Relaxed structures: Nb3Pt

In Nb3Pt, one Nb atom in 24 was replaced by Gd or Er. All runs used one cell of 32 atoms, in which the atoms and the lattice relaxed.

Nb3Pt (Pm-3n), relaxed in PBEsol:
{"group": "Pm-3n", "cell": {"a": 5.132}, "sites": [["Nb", "6c", 0, 0.5, 0.25], ["Pt", "2a", 0, 0, 0]]}

Gd substituting for Nb in Nb3Pt (Pm-3n), 1 in 24, spin-polarized, relaxed in PBEsol:
{"group": "I-4m2", "cell": {"a": 10.312, "c": 10.308}, "sites": [["Gd", "2a", 0, 0, 0], ["Nb", "2b", 0, 0, 0.5], ["Nb", "2c", 0, 0.5, 0.25], ["Nb", "2d", 0, 0.5, 0.75], ["Nb", "4e", 0, 0, 0.2583], ["Nb", "4f", 0, 0.5, 0.5002], ["Nb", "16j", 0.1247, 0.2491, 0.6264], ["Nb", "16j", 0.1258, 0.2539, 0.1277], ["Pt", "8i", 0, 0.25, 0.3782], ["Pt", "8i", 0, 0.2557, 0.8749]]}

Gd substituting for Nb in Nb3Pt (Pm-3n), 1 in 24, spin-polarized, relaxed in r2SCAN:
{"group": "I-4m2", "cell": {"a": 10.392, "c": 10.397}, "sites": [["Gd", "2a", 0, 0, 0], ["Nb", "2b", 0, 0, 0.5], ["Nb", "2c", 0, 0.5, 0.25], ["Nb", "2d", 0, 0.5, 0.75], ["Nb", "4e", 0, 0, 0.2597], ["Nb", "4f", 0, 0.5, 0.5004], ["Nb", "16j", 0.1246, 0.2488, 0.627], ["Nb", "16j", 0.1258, 0.2538, 0.1284], ["Pt", "8i", 0, 0.2506, 0.3796], ["Pt", "8i", 0, 0.2566, 0.8758]]}

Gd substituting for Nb in Nb3Pt (Pm-3n), 1 in 24, spin-polarized, relaxed in HSE06:
{"group": "I-4m2", "cell": {"a": 10.354, "c": 10.369}, "sites": [["Gd", "2a", 0, 0, 0], ["Nb", "2b", 0, 0, 0.5], ["Nb", "2c", 0, 0.5, 0.25], ["Nb", "2d", 0, 0.5, 0.75], ["Nb", "4e", 0, 0, 0.2603], ["Nb", "4f", 0, 0.5, 0.5006], ["Nb", "16j", 0.1247, 0.2487, 0.6277], ["Nb", "16j", 0.1257, 0.2539, 0.1291], ["Pt", "8i", 0, 0.2506, 0.3811], ["Pt", "8i", 0, 0.2576, 0.8764]]}

Gd substituting for Nb in Nb3Pt (Pm-3n), 1 in 24, spin-polarized, relaxed in HISS (doubtful):
{"group": "I-4m2", "cell": {"a": 10.34, "c": 10.362}, "sites": [["Gd", "2a", 0, 0, 0], ["Nb", "2b", 0, 0, 0.5], ["Nb", "2c", 0, 0.5, 0.25], ["Nb", "2d", 0, 0.5, 0.75], ["Nb", "4e", 0, 0, 0.2605], ["Nb", "4f", 0, 0.5, 0.5006], ["Nb", "16j", 0.1245, 0.249, 0.6274], ["Nb", "16j", 0.1259, 0.2537, 0.1282], ["Pt", "8i", 0, 0.251, 0.3803], ["Pt", "8i", 0, 0.2569, 0.8761]]}
